Relaxed structures from a DFT study of interstitial Al in MoS2 (P63/mmc)

They can include metastable forms and reference structures, such as a clean host or a free molecule. Learned potentials proposed many of the starting structures, and made any amorphous part.

A periodic cell (AlMo18S36, charge +3), relaxed in r2SCAN+rVV10:
55
Lattice="9.5196 0 0 4.7598 8.2442 0 0 0 12.4361" pbc="T T T"
Al 4.761 8.225 -0.001
S 6.356 3.639 1.549
S 1.562 0.872 1.574
S 4.761 0.88 1.555
S 7.958 0.878 1.568
S 3.17 3.638 1.556
S 9.523 3.641 1.575
S 4.765 6.407 1.562
S 7.941 6.377 1.572
S 11.102 6.377 1.571
Mo 3.183 1.803 3.093
Mo 6.328 1.802 3.095
Mo 9.515 1.81 3.139
Mo 4.754 4.532 3.095
Mo 7.925 4.542 3.124
Mo 11.109 4.543 3.125
Mo 6.354 7.284 3.135
Mo 9.519 7.298 3.121
Mo 12.68 7.286 3.131
S 1.605 0.892 4.669
S 4.761 0.902 4.665
S 7.916 0.891 4.671
S 3.193 3.622 4.666
S 6.331 3.622 4.665
S 9.522 3.638 4.686
S 4.759 6.361 4.67
S 7.941 6.378 4.683
S 11.107 6.38 4.683
S 3.172 1.829 7.754
S 6.338 1.831 7.753
S 9.519 1.847 7.768
S 4.757 4.568 7.751
S 7.949 4.585 7.772
S 11.086 4.584 7.772
S 6.363 7.316 7.766
S 9.517 7.306 7.771
S 12.673 7.315 7.767
Mo 1.598 0.921 9.305
Mo 4.76 0.911 9.315
Mo 7.924 0.924 9.3
Mo 3.17 3.665 9.313
Mo 6.354 3.667 9.312
Mo 9.525 3.677 9.344
Mo 4.764 6.397 9.297
Mo 7.951 6.407 9.342
Mo 11.095 6.404 9.344
S 3.175 1.83 10.866
S 6.338 1.832 10.864
S 9.513 1.8 10.874
S 4.758 4.567 10.863
S 7.923 4.569 10.888
S 11.11 4.571 10.883
S 6.32 7.329 10.868
S 9.518 7.329 10.882
S 12.717 7.336 10.862

A periodic cell (AlMo18S36, charge +1), relaxed in r2SCAN+rVV10:
55
Lattice="9.5196 0 0 4.7598 8.2442 0 0 0 12.4361" pbc="T T T"
S 1.594 0.924 1.594
S 4.764 0.925 1.596
S 7.935 0.919 1.588
S 3.183 3.67 1.597
S 6.338 3.666 1.597
S 9.519 3.678 1.597
S 4.758 6.421 1.583
S 7.938 6.412 1.598
S 11.099 6.412 1.601
Mo 3.191 1.844 3.162
Mo 6.334 1.842 3.166
Mo 9.52 1.842 3.154
Mo 4.76 4.572 3.172
Mo 7.924 4.577 3.151
Mo 11.108 4.574 3.151
Mo 6.352 7.328 3.155
Mo 9.512 7.334 3.153
Mo 12.684 7.328 3.157
S 1.594 0.925 4.704
S 4.763 0.917 4.717
S 7.934 0.924 4.707
S 3.178 3.67 4.72
S 6.34 3.665 4.717
S 9.519 3.672 4.706
S 4.763 6.418 4.708
S 7.935 6.412 4.709
S 11.102 6.412 4.708
S 3.178 1.833 7.721
S 6.344 1.832 7.72
S 9.516 1.826 7.721
S 4.76 4.573 7.724
S 7.939 4.579 7.713
S 11.1 4.574 7.709
S 6.344 7.32 7.723
S 9.515 7.327 7.712
S 12.685 7.319 7.726
Mo 1.595 0.916 9.272
Mo 4.766 0.91 9.276
Mo 7.928 0.916 9.274
Mo 3.171 3.671 9.278
Mo 6.354 3.667 9.278
Mo 9.518 3.672 9.258
Mo 4.76 6.402 9.275
Mo 7.945 6.402 9.264
Mo 11.088 6.4 9.267
S 3.18 1.833 10.829
S 6.341 1.833 10.831
S 9.522 1.822 10.847
S 4.76 4.566 10.833
S 7.94 4.578 10.832
S 11.096 4.574 10.832
S 6.344 7.327 10.841
S 9.514 7.319 10.833
S 12.684 7.321 10.835
Al 14.276 8.242 12.434

A periodic cell (AlMo18S36, charge +2, atomic moments summing to 0.8 μB), relaxed in r2SCAN+rVV10:
55
Lattice="9.5196 0 0 4.7598 8.2442 0 0 0 12.4361" pbc="T T T"
Al 4.761 8.225 0
S 1.582 0.881 1.584
S 4.763 0.883 1.573
S 7.943 0.881 1.578
S 3.176 3.635 1.572
S 6.348 3.634 1.57
S 9.52 3.64 1.583
S 4.761 6.395 1.569
S 7.94 6.375 1.582
S 11.101 6.376 1.583
Mo 3.188 1.805 3.126
Mo 6.331 1.803 3.129
Mo 9.517 1.808 3.143
Mo 4.757 4.534 3.129
Mo 7.924 4.541 3.133
Mo 11.108 4.539 3.133
Mo 6.353 7.287 3.141
Mo 9.514 7.296 3.134
Mo 12.682 7.289 3.139
S 1.601 0.891 4.683
S 4.763 0.891 4.689
S 7.925 0.889 4.685
S 3.186 3.63 4.688
S 6.335 3.626 4.687
S 9.521 3.637 4.691
S 4.761 6.372 4.684
S 7.938 6.376 4.692
S 11.104 6.377 4.69
S 3.175 1.831 7.746
S 6.341 1.832 7.745
S 4.758 4.57 7.745
S 11.093 4.577 7.749
S 9.516 7.317 7.748
S 9.518 1.836 7.752
S 7.944 4.582 7.75
S 6.354 7.319 7.751
S 12.679 7.317 7.754
Mo 1.597 0.919 9.297
Mo 4.764 0.911 9.303
Mo 7.926 0.921 9.296
Mo 3.171 3.668 9.304
Mo 6.354 3.667 9.303
Mo 9.521 3.674 9.307
Mo 4.762 6.4 9.294
Mo 7.948 6.404 9.308
Mo 11.091 6.403 9.31
S 3.178 1.832 10.854
S 6.339 1.833 10.854
S 9.517 1.813 10.867
S 4.759 4.567 10.854
S 7.931 4.574 10.867
S 11.103 4.573 10.864
S 6.336 7.326 10.858
S 9.516 7.325 10.864
S 12.697 7.327 10.852

A periodic cell (AlMo38S76, charge +3), relaxed in r2SCAN+rVV10:
115
Lattice="-11.1062 -8.2442 0 1.5866 -13.7404 0 -3.1732 -5.4962 12.4361" pbc="T T T"
Al 0.001 0 -0.001
S 0.015 -12.845 1.55
S -11.106 -10.068 1.547
S -7.949 -21.091 1.551
S -9.518 -18.327 1.56
S -6.332 -18.316 1.554
S -7.928 -15.593 1.558
S -4.757 -15.578 1.558
S -1.595 -15.587 1.558
S -9.513 -12.858 1.554
S -6.355 -12.839 1.558
S -3.195 -12.833 1.554
S -7.928 -10.095 1.56
S -4.768 -10.084 1.555
S -1.599 -10.075 1.553
S -0.001 -7.351 1.554
S -6.329 -7.337 1.553
S -3.174 -7.341 1.553
S -4.752 -4.588 1.555
S -1.594 -4.61 1.552
Mo -9.519 -20.151 3.127
Mo -6.324 -20.151 3.098
Mo -7.927 -17.422 3.116
Mo -4.751 -17.41 3.112
Mo -9.518 -14.68 3.11
Mo -6.346 -14.669 3.115
Mo -3.172 -14.661 3.115
Mo -0.012 -14.675 3.125
Mo -11.106 -11.945 3.096
Mo -7.94 -11.923 3.115
Mo -4.77 -11.917 3.111
Mo -1.609 -11.908 3.098
Mo -9.508 -9.18 3.126
Mo -6.35 -9.166 3.114
Mo -3.179 -9.168 3.11
Mo -0.003 -9.179 3.114
Mo -4.753 -6.421 3.11
Mo -1.587 -6.432 3.109
Mo -3.167 -3.676 3.113
S -7.918 -21.073 4.662
S -9.519 -18.329 4.677
S -6.333 -18.337 4.668
S -3.167 -18.332 4.67
S -11.108 -15.592 4.668
S -7.931 -15.59 4.671
S -4.757 -15.581 4.671
S -1.59 -15.587 4.675
S -9.53 -12.847 4.666
S -6.352 -12.837 4.67
S -3.177 -12.824 4.667
S -0.016 -12.83 4.662
S -11.107 -10.107 4.66
S -7.93 -10.093 4.676
S -4.764 -10.085 4.669
S -1.597 -10.094 4.667
S -6.346 -7.33 4.666
S -3.173 -7.341 4.67
S -1.577 -4.6 4.666
S -11.116 -22.88 7.77
S -6.348 -20.15 7.769
S -9.52 -20.139 7.766
S -11.096 -17.386 7.768
S -7.929 -17.395 7.766
S -4.763 -17.387 7.759
S -1.586 -17.373 7.775
S -12.678 -14.651 7.774
S -9.516 -14.656 7.768
S -6.342 -14.643 7.765
S -3.163 -14.633 7.769
S -11.103 -11.893 7.76
S -7.936 -11.899 7.764
S -4.763 -11.89 7.764
S -1.585 -11.889 7.767
S -3.174 -9.151 7.758
S -9.527 -9.148 7.765
S -6.361 -9.143 7.767
S -4.776 -6.407 7.773
Mo -9.527 -23.804 9.322
Mo -7.94 -21.059 9.325
Mo -11.107 -21.049 9.326
Mo -12.69 -18.301 9.322
Mo -9.515 -18.312 9.325
Mo -6.344 -18.314 9.321
Mo -3.186 -18.301 9.309
Mo -11.085 -15.573 9.337
Mo -7.924 -15.563 9.324
Mo -4.753 -15.557 9.32
Mo -1.587 -15.535 9.339
Mo -12.681 -12.805 9.31
Mo -9.522 -12.819 9.32
Mo -6.347 -12.811 9.321
Mo -3.176 -12.8 9.325
Mo -7.943 -10.07 9.323
Mo -4.767 -10.058 9.32
Mo -6.369 -7.329 9.337
Mo -3.174 -7.329 9.308
S -11.1 -22.87 10.883
S -7.941 -22.892 10.88
S -12.693 -20.129 10.881
S -9.52 -20.139 10.882
S -6.364 -20.143 10.882
S -11.094 -17.405 10.883
S -7.925 -17.396 10.88
S -4.766 -17.386 10.875
S -1.588 -17.412 10.888
S -12.709 -14.635 10.885
S -9.499 -14.648 10.881
S -6.338 -14.641 10.877
S -3.181 -14.622 10.881
S -11.099 -11.893 10.877
S -7.937 -11.902 10.877
S -4.766 -11.887 10.877
S -6.362 -9.164 10.881
S -3.175 -9.153 10.875
S -4.745 -6.389 10.884

A periodic cell (AlMo38S76, charge +1), relaxed in r2SCAN+rVV10:
115
Lattice="-11.1062 -8.2442 0 1.5866 -13.7404 0 -3.1732 -5.4962 12.4361" pbc="T T T"
Al -0.001 -0.001 0.001
S -7.929 -21.065 1.574
S -9.516 -18.308 1.579
S -6.334 -18.311 1.577
S -7.929 -15.571 1.573
S -4.754 -15.561 1.573
S -1.591 -15.571 1.581
S -9.519 -12.83 1.575
S -6.35 -12.819 1.574
S -3.18 -12.813 1.576
S 0.002 -12.819 1.571
S -11.103 -10.073 1.574
S -7.925 -10.076 1.581
S -4.764 -10.067 1.576
S -1.594 -10.068 1.576
S -6.337 -7.318 1.577
S -3.173 -7.324 1.571
S 0 -7.329 1.575
S -4.752 -4.573 1.575
S -1.583 -4.584 1.578
Mo -9.516 -20.139 3.14
Mo -6.324 -20.135 3.149
Mo -7.924 -17.401 3.132
Mo -4.753 -17.393 3.13
Mo -9.516 -14.657 3.131
Mo -6.344 -14.65 3.129
Mo -0.004 -14.653 3.14
Mo -3.171 -14.643 3.133
Mo -7.936 -11.907 3.133
Mo -4.764 -11.901 3.131
Mo -1.605 -11.891 3.15
Mo -9.51 -9.158 3.143
Mo -0.002 -9.158 3.132
Mo -6.346 -9.149 3.134
Mo -3.175 -9.15 3.131
Mo -4.753 -6.405 3.131
Mo -1.587 -6.412 3.131
Mo -3.166 -3.66 3.134
Mo -11.104 -11.927 3.151
S -7.924 -21.059 4.692
S -9.516 -18.31 4.692
S -6.335 -18.307 4.694
S -3.168 -18.312 4.686
S -11.106 -15.572 4.687
S -7.928 -15.571 4.686
S -4.757 -15.563 4.686
S -1.59 -15.569 4.693
S -9.517 -12.833 4.695
S -6.348 -12.821 4.686
S -3.183 -12.813 4.694
S -0.004 -12.814 4.692
S -11.105 -10.079 4.692
S -7.927 -10.076 4.694
S -4.762 -10.07 4.687
S -1.594 -10.065 4.694
S -6.336 -7.319 4.696
S -3.172 -7.323 4.689
S -1.585 -4.587 4.695
S -11.107 -22.894 7.741
S -9.521 -20.158 7.747
S -6.357 -20.162 7.74
S -11.099 -17.416 7.742
S -7.931 -17.411 7.749
S -4.766 -17.405 7.742
S -1.588 -17.401 7.744
S -12.689 -14.667 7.744
S -9.509 -14.668 7.742
S -6.344 -14.66 7.75
S -3.176 -14.648 7.741
S -11.103 -11.912 7.743
S -7.936 -11.918 7.75
S -1.587 -11.909 7.749
S -6.358 -9.174 7.742
S -3.177 -9.171 7.744
S -4.769 -6.422 7.744
S -4.764 -11.91 7.75
S -9.525 -9.169 7.75
Mo -9.527 -23.821 9.302
Mo -11.106 -21.069 9.305
Mo -7.94 -21.076 9.305
Mo -12.691 -18.323 9.304
Mo -9.518 -18.331 9.306
Mo -6.347 -18.332 9.302
Mo -3.183 -18.323 9.293
Mo -11.088 -15.59 9.286
Mo -7.928 -15.58 9.306
Mo -4.756 -15.574 9.303
Mo -1.589 -15.554 9.284
Mo -12.689 -12.828 9.296
Mo -9.521 -12.838 9.303
Mo -6.349 -12.831 9.307
Mo -3.177 -12.824 9.305
Mo -7.94 -10.088 9.306
Mo -4.769 -10.08 9.304
Mo -6.369 -7.346 9.287
Mo -3.176 -7.342 9.295
S -11.11 -22.897 10.858
S -7.941 -22.908 10.861
S -12.693 -20.152 10.861
S -9.52 -20.157 10.866
S -6.355 -20.163 10.859
S -11.099 -17.413 10.86
S -7.929 -17.414 10.861
S -4.768 -17.405 10.855
S -1.59 -17.408 10.862
S -12.695 -14.662 10.864
S -9.513 -14.668 10.86
S -6.343 -14.662 10.862
S -3.174 -14.651 10.861
S -11.102 -11.91 10.855
S -7.939 -11.92 10.863
S -4.764 -11.91 10.863
S -6.359 -9.17 10.859
S -3.177 -9.173 10.857
S -4.764 -6.416 10.862

A periodic cell (AlMo38S76, charge +2, atomic moments summing to 0.8 μB), relaxed in r2SCAN+rVV10:
115
Lattice="-11.1062 -8.2442 0 1.5866 -13.7404 0 -3.1732 -5.4962 12.4361" pbc="T T T"
Al 0.001 0 0
S -7.937 -21.083 1.563
S -9.517 -18.324 1.57
S -6.334 -18.322 1.566
S -7.928 -15.589 1.566
S -4.756 -15.578 1.566
S -1.593 -15.587 1.569
S -9.516 -12.851 1.564
S -6.352 -12.837 1.566
S -3.187 -12.831 1.565
S 0.007 -12.838 1.561
S -11.104 -10.078 1.559
S -7.926 -10.093 1.57
S -4.765 -10.084 1.565
S -1.596 -10.079 1.565
S -6.334 -7.336 1.565
S -3.174 -7.34 1.562
S 0 -7.347 1.565
S -4.754 -4.589 1.565
S -1.589 -4.603 1.564
Mo -9.518 -20.152 3.134
Mo -6.325 -20.151 3.125
Mo -7.927 -17.418 3.124
Mo -4.753 -17.41 3.121
Mo -9.517 -14.675 3.12
Mo -6.345 -14.667 3.122
Mo -3.172 -14.661 3.123
Mo -0.009 -14.672 3.131
Mo -11.105 -11.942 3.123
Mo -7.938 -11.923 3.123
Mo -4.766 -11.917 3.121
Mo -1.606 -11.908 3.124
Mo -9.508 -9.176 3.133
Mo -6.347 -9.166 3.124
Mo -3.177 -9.167 3.12
Mo -0.003 -9.175 3.123
Mo -4.754 -6.421 3.12
Mo -1.587 -6.428 3.119
Mo -3.167 -3.676 3.123
S -7.922 -21.074 4.677
S -9.518 -18.327 4.684
S -6.335 -18.329 4.682
S -3.168 -18.33 4.678
S -11.107 -15.588 4.677
S -7.93 -15.587 4.678
S -4.758 -15.58 4.678
S -1.59 -15.586 4.683
S -9.523 -12.846 4.679
S -6.35 -12.837 4.678
S -3.18 -12.827 4.681
S -0.01 -12.83 4.676
S -11.106 -10.1 4.675
S -7.929 -10.092 4.684
S -4.763 -10.085 4.678
S -1.595 -10.087 4.68
S -6.34 -7.333 4.681
S -3.173 -7.34 4.678
S -1.582 -4.6 4.679
S -11.111 -22.88 7.757
S -9.52 -20.141 7.758
S -6.352 -20.148 7.755
S -11.098 -17.394 7.756
S -7.93 -17.395 7.758
S -4.764 -17.388 7.752
S -1.587 -17.381 7.761
S -12.683 -14.65 7.76
S -9.513 -14.653 7.755
S -6.343 -14.644 7.758
S -3.169 -14.634 7.757
S -11.103 -11.895 7.753
S -7.935 -11.901 7.758
S -4.763 -11.894 7.758
S -1.586 -11.893 7.759
S -9.525 -9.15 7.758
S -6.358 -9.151 7.755
S -3.175 -9.154 7.752
S -4.771 -6.407 7.759
Mo -9.525 -23.805 9.313
Mo -11.106 -21.053 9.317
Mo -7.939 -21.059 9.316
Mo -12.69 -18.306 9.313
Mo -9.516 -18.314 9.316
Mo -6.346 -18.315 9.312
Mo -3.184 -18.304 9.303
Mo -11.086 -15.573 9.312
Mo -7.927 -15.564 9.315
Mo -4.755 -15.558 9.313
Mo -1.588 -15.539 9.314
Mo -12.684 -12.809 9.305
Mo -9.521 -12.82 9.313
Mo -6.347 -12.813 9.315
Mo -3.175 -12.806 9.316
Mo -7.94 -10.071 9.315
Mo -4.766 -10.062 9.312
Mo -6.368 -7.33 9.311
Mo -3.175 -7.329 9.303
S -11.104 -22.877 10.872
S -7.939 -22.892 10.871
S -12.692 -20.134 10.872
S -9.519 -20.141 10.874
S -6.359 -20.145 10.871
S -11.097 -17.401 10.871
S -7.928 -17.397 10.871
S -4.767 -17.388 10.866
S -1.589 -17.402 10.877
S -12.699 -14.643 10.875
S -9.506 -14.649 10.871
S -6.341 -14.644 10.871
S -3.177 -14.63 10.872
S -11.099 -11.894 10.867
S -7.937 -11.903 10.871
S -4.764 -11.892 10.871
S -6.359 -9.159 10.87
S -3.175 -9.156 10.866
S -4.756 -6.397 10.873

A periodic cell (AlMo18S36, charge +3), relaxed in r2SCAN+rVV10:
55
Lattice="9.5196 0 0 4.7598 8.2442 0 0 0 12.4361" pbc="T T T"
Al 3.169 1.837 0.42
S 1.53 0.884 1.625
S 4.821 0.88 1.615
S 7.934 0.924 1.624
S 3.172 3.742 1.616
S 6.361 3.674 1.611
S 9.508 3.674 1.609
S 4.766 6.411 1.623
S 7.935 6.398 1.608
S 11.102 6.411 1.615
Mo 3.171 1.831 3.213
Mo 6.357 1.851 3.173
Mo 9.502 1.852 3.176
Mo 4.783 4.58 3.174
Mo 7.931 4.578 3.164
Mo 11.076 4.58 3.176
Mo 6.356 7.302 3.176
Mo 9.505 7.302 3.175
Mo 12.688 7.324 3.174
S 1.581 0.913 4.731
S 4.768 0.912 4.728
S 7.932 0.92 4.731
S 3.174 3.674 4.728
S 6.355 3.669 4.739
S 9.513 3.669 4.741
S 4.764 6.409 4.732
S 7.934 6.403 4.741
S 11.1 6.409 4.733
S 3.173 1.831 7.72
S 6.363 1.833 7.708
S 9.501 1.831 7.709
S 4.77 4.593 7.708
S 7.934 4.58 7.726
S 11.096 4.594 7.707
S 6.337 7.312 7.709
S 9.527 7.311 7.707
S 12.691 7.325 7.728
Mo 1.547 0.893 9.245
Mo 4.807 0.892 9.246
Mo 3.176 3.717 9.246
Mo 7.935 0.919 9.281
Mo 6.346 3.664 9.272
Mo 9.528 3.664 9.272
Mo 4.764 6.413 9.28
Mo 7.936 6.421 9.272
Mo 11.107 6.413 9.28
S 3.174 1.831 10.678
S 6.349 1.829 10.827
S 9.516 1.828 10.826
S 4.76 4.582 10.828
S 7.933 4.579 10.826
S 11.103 4.583 10.831
S 6.342 7.324 10.827
S 9.522 7.321 10.831
S 12.69 7.324 10.838

A periodic cell (AlMo18S36, charge +3), relaxed in HSE06:
55
Lattice="9.5196 0 0 4.7598 8.2442 0 0 0 12.4361" pbc="T T T"
Al 4.761 8.225 0
S 1.555 0.867 1.585
S 4.76 0.875 1.572
S 7.963 0.873 1.58
S 3.166 3.636 1.571
S 6.356 3.638 1.566
S 9.519 3.639 1.591
S 4.764 6.414 1.574
S 7.939 6.375 1.59
S 11.102 6.377 1.589
Mo 3.183 1.803 3.088
Mo 6.329 1.801 3.09
Mo 9.516 1.812 3.138
Mo 4.755 4.532 3.089
Mo 7.927 4.542 3.123
Mo 11.106 4.543 3.121
Mo 6.355 7.284 3.136
Mo 9.517 7.294 3.121
Mo 12.68 7.287 3.131
S 1.605 0.892 4.647
S 4.76 0.902 4.641
S 7.915 0.891 4.648
S 3.192 3.622 4.64
S 6.328 3.621 4.641
S 4.758 6.359 4.647
S 9.52 3.638 4.666
S 7.939 6.376 4.665
S 11.105 6.378 4.662
S 3.174 1.83 7.774
S 6.34 1.832 7.772
S 9.521 1.849 7.79
S 4.758 4.57 7.771
S 7.951 4.586 7.796
S 11.087 4.586 7.797
S 6.364 7.317 7.789
S 9.518 7.306 7.796
S 12.674 7.316 7.79
Mo 1.599 0.921 9.306
Mo 4.762 0.914 9.316
Mo 7.924 0.924 9.301
Mo 3.173 3.664 9.316
Mo 6.352 3.665 9.314
Mo 9.524 3.676 9.348
Mo 4.763 6.397 9.298
Mo 7.95 6.407 9.346
Mo 11.096 6.405 9.349
S 3.177 1.831 10.848
S 6.34 1.833 10.847
S 4.76 4.569 10.846
S 9.515 1.793 10.863
S 7.922 4.57 10.871
S 11.113 4.572 10.866
S 6.315 7.335 10.857
S 9.519 7.333 10.865
S 12.724 7.341 10.851

A periodic cell (AlMo18S36, charge +2, net moment 1 μB), relaxed in HSE06:
55
Lattice="9.5196 0 0 4.7598 8.2442 0 0 0 12.4361" pbc="T T T"
Al 4.761 8.225 0
S 1.58 0.88 1.603
S 4.762 0.882 1.592
S 7.942 0.88 1.597
S 3.175 3.634 1.591
S 6.346 3.632 1.589
S 9.519 3.639 1.602
S 4.76 6.394 1.588
S 7.938 6.374 1.601
S 11.099 6.375 1.602
Mo 3.187 1.805 3.126
Mo 6.33 1.803 3.129
Mo 9.517 1.808 3.143
Mo 4.757 4.534 3.129
Mo 7.924 4.54 3.133
Mo 11.107 4.539 3.133
Mo 6.352 7.287 3.141
Mo 9.514 7.296 3.134
Mo 12.682 7.289 3.139
S 1.599 0.89 4.664
S 4.762 0.889 4.67
S 7.923 0.888 4.666
S 3.184 3.629 4.669
S 6.333 3.625 4.668
S 9.519 3.636 4.672
S 4.76 6.371 4.665
S 7.936 6.375 4.673
S 11.102 6.376 4.671
S 3.176 1.832 7.765
S 6.342 1.833 7.764
S 9.519 1.837 7.771
S 4.76 4.571 7.764
S 7.946 4.583 7.769
S 11.095 4.579 7.768
S 6.355 7.32 7.77
S 9.517 7.319 7.767
S 12.68 7.318 7.773
Mo 1.597 0.919 9.297
Mo 4.764 0.912 9.303
Mo 7.926 0.921 9.296
Mo 3.171 3.669 9.304
Mo 6.354 3.667 9.303
Mo 9.521 3.674 9.307
Mo 4.762 6.4 9.294
Mo 7.949 6.405 9.308
Mo 11.091 6.403 9.311
S 3.179 1.833 10.835
S 6.34 1.834 10.835
S 9.519 1.814 10.848
S 4.76 4.569 10.835
S 7.933 4.575 10.848
S 11.104 4.574 10.845
S 6.337 7.328 10.839
S 9.517 7.326 10.845
S 12.698 7.328 10.833

A periodic cell (AlMo18S36, charge +1), relaxed in HSE06:
55
Lattice="9.5196 0 0 4.7598 8.2442 0 0 0 12.4361" pbc="T T T"
S 1.593 0.922 1.614
S 4.764 0.924 1.617
S 7.934 0.917 1.607
S 3.182 3.67 1.618
S 6.338 3.665 1.618
S 9.518 3.678 1.618
S 4.757 6.421 1.602
S 7.938 6.41 1.619
S 11.098 6.411 1.622
Mo 9.517 1.839 3.149
Mo 6.348 7.328 3.15
Mo 3.188 1.843 3.16
Mo 6.334 1.842 3.163
Mo 4.76 4.572 3.169
Mo 7.923 4.576 3.151
Mo 11.106 4.573 3.151
Mo 9.511 7.333 3.153
Mo 12.685 7.328 3.152
S 1.592 0.924 4.681
S 4.763 0.918 4.695
S 7.933 0.923 4.685
S 3.178 3.67 4.697
S 6.337 3.664 4.695
S 9.518 3.669 4.684
S 4.762 6.418 4.686
S 7.933 6.412 4.686
S 11.102 6.412 4.685
S 3.177 1.833 7.744
S 6.346 1.832 7.743
S 9.517 1.826 7.743
S 4.761 4.575 7.746
S 7.941 4.581 7.734
S 11.1 4.574 7.732
S 6.346 7.321 7.745
S 9.516 7.326 7.735
S 12.686 7.32 7.748
Mo 1.594 0.916 9.277
Mo 4.768 0.911 9.277
Mo 7.93 0.916 9.28
Mo 3.173 3.672 9.278
Mo 6.356 3.668 9.278
Mo 9.519 3.672 9.261
Mo 4.762 6.405 9.28
Mo 7.945 6.403 9.266
Mo 11.09 6.401 9.27
S 3.181 1.833 10.807
S 6.341 1.834 10.81
S 9.522 1.823 10.828
S 4.761 4.566 10.811
S 7.941 4.579 10.812
S 11.097 4.574 10.811
S 6.345 7.328 10.822
S 9.515 7.32 10.812
S 12.686 7.322 10.815
Al 14.277 8.243 12.434

A periodic cell (AlMo18S36, charge +3), relaxed in DD-RSH-CAM:
55
Lattice="9.5196 0 0 4.7598 8.2442 0 0 0 12.4361" pbc="T T T"
Al 4.761 8.225 0
S 1.555 0.868 1.588
S 4.76 0.875 1.573
S 7.963 0.874 1.582
S 3.166 3.636 1.572
S 6.356 3.638 1.567
S 9.52 3.639 1.592
S 4.764 6.414 1.577
S 7.939 6.375 1.591
S 11.102 6.377 1.591
Mo 3.184 1.803 3.089
Mo 6.328 1.801 3.091
Mo 9.515 1.812 3.139
Mo 4.754 4.531 3.09
Mo 7.926 4.542 3.123
Mo 11.106 4.543 3.122
Mo 6.355 7.284 3.136
Mo 9.517 7.294 3.121
Mo 12.68 7.287 3.131
S 1.605 0.892 4.647
S 4.76 0.902 4.642
S 7.915 0.891 4.648
S 3.192 3.622 4.641
S 6.328 3.621 4.642
S 4.758 6.359 4.647
S 9.52 3.638 4.666
S 7.939 6.376 4.665
S 11.105 6.378 4.663
S 3.174 1.83 7.774
S 6.34 1.832 7.772
S 9.521 1.849 7.789
S 4.758 4.57 7.771
S 7.951 4.586 7.795
S 11.087 4.586 7.796
S 6.364 7.317 7.789
S 9.518 7.306 7.795
S 12.674 7.316 7.789
Mo 1.599 0.921 9.305
Mo 4.762 0.913 9.316
Mo 7.924 0.924 9.3
Mo 3.172 3.665 9.315
Mo 6.352 3.666 9.313
Mo 9.525 3.676 9.347
Mo 4.763 6.396 9.298
Mo 7.95 6.407 9.345
Mo 11.096 6.405 9.348
S 3.177 1.831 10.847
S 6.34 1.833 10.846
S 4.759 4.569 10.845
S 12.724 7.341 10.848
S 9.515 1.794 10.86
S 7.923 4.57 10.87
S 11.113 4.572 10.865
S 6.315 7.334 10.854
S 9.519 7.332 10.864

A periodic cell (AlMo18S36, charge +2, net moment 1 μB), relaxed in DD-RSH-CAM:
55
Lattice="9.5196 0 0 4.7598 8.2442 0 0 0 12.4361" pbc="T T T"
Al 4.761 8.225 0
S 1.581 0.88 1.604
S 4.762 0.882 1.592
S 7.942 0.88 1.597
S 3.175 3.634 1.592
S 6.346 3.633 1.59
S 9.519 3.639 1.602
S 4.76 6.394 1.589
S 7.939 6.374 1.602
S 11.099 6.375 1.603
Mo 3.187 1.805 3.126
Mo 6.33 1.803 3.129
Mo 9.516 1.807 3.143
Mo 4.757 4.534 3.129
Mo 7.924 4.54 3.133
Mo 11.107 4.539 3.133
Mo 6.352 7.287 3.141
Mo 9.514 7.296 3.134
Mo 12.682 7.289 3.139
S 1.599 0.89 4.664
S 4.762 0.89 4.669
S 7.924 0.888 4.666
S 3.185 3.629 4.669
S 6.333 3.625 4.667
S 9.519 3.637 4.672
S 4.76 6.371 4.665
S 7.937 6.375 4.672
S 11.103 6.376 4.671
S 3.176 1.832 7.766
S 6.342 1.833 7.764
S 9.519 1.837 7.772
S 4.759 4.571 7.765
S 7.945 4.582 7.769
S 11.094 4.578 7.768
S 6.355 7.32 7.771
S 9.517 7.318 7.767
S 12.68 7.318 7.773
Mo 1.597 0.919 9.297
Mo 4.764 0.912 9.303
Mo 7.926 0.921 9.296
Mo 3.172 3.669 9.304
Mo 6.354 3.668 9.303
Mo 9.522 3.674 9.307
Mo 4.762 6.4 9.294
Mo 7.949 6.405 9.308
Mo 11.091 6.403 9.311
S 3.179 1.833 10.834
S 6.34 1.834 10.835
S 9.519 1.814 10.848
S 4.76 4.569 10.835
S 7.932 4.575 10.847
S 11.104 4.574 10.845
S 6.337 7.327 10.839
S 9.517 7.326 10.845
S 12.698 7.328 10.833

A periodic cell (AlMo18S36, charge +1), relaxed in DD-RSH-CAM:
55
Lattice="9.5196 0 0 4.7598 8.2442 0 0 0 12.4361" pbc="T T T"
S 1.593 0.923 1.616
S 4.764 0.924 1.619
S 7.934 0.917 1.61
S 3.183 3.67 1.62
S 6.338 3.666 1.619
S 9.518 3.678 1.619
S 4.757 6.421 1.604
S 7.939 6.41 1.621
S 11.098 6.411 1.623
Mo 3.189 1.843 3.161
Mo 6.333 1.842 3.164
Mo 9.517 1.839 3.15
Mo 4.76 4.572 3.17
Mo 7.923 4.576 3.152
Mo 11.106 4.573 3.152
Mo 6.349 7.327 3.151
Mo 9.511 7.333 3.153
Mo 12.685 7.328 3.153
S 1.593 0.925 4.682
S 4.763 0.918 4.695
S 7.933 0.923 4.685
S 3.179 3.67 4.698
S 6.338 3.664 4.696
S 9.518 3.669 4.684
S 4.762 6.418 4.687
S 7.933 6.412 4.687
S 11.102 6.412 4.686
S 3.177 1.833 7.743
S 6.346 1.832 7.743
S 9.517 1.826 7.743
S 4.76 4.575 7.745
S 7.941 4.58 7.733
S 11.1 4.574 7.732
S 6.345 7.321 7.744
S 9.516 7.326 7.734
S 12.686 7.319 7.748
Mo 1.594 0.916 9.276
Mo 4.768 0.911 9.276
Mo 7.93 0.917 9.279
Mo 3.173 3.671 9.278
Mo 6.356 3.668 9.278
Mo 9.519 3.673 9.26
Mo 4.762 6.405 9.279
Mo 7.946 6.402 9.265
Mo 11.09 6.401 9.269
S 3.181 1.833 10.806
S 6.34 1.834 10.809
S 9.522 1.823 10.825
S 4.761 4.566 10.81
S 7.941 4.579 10.811
S 11.096 4.574 10.81
S 6.346 7.327 10.82
S 9.515 7.32 10.811
S 12.686 7.322 10.813
Al 14.277 8.243 12.434
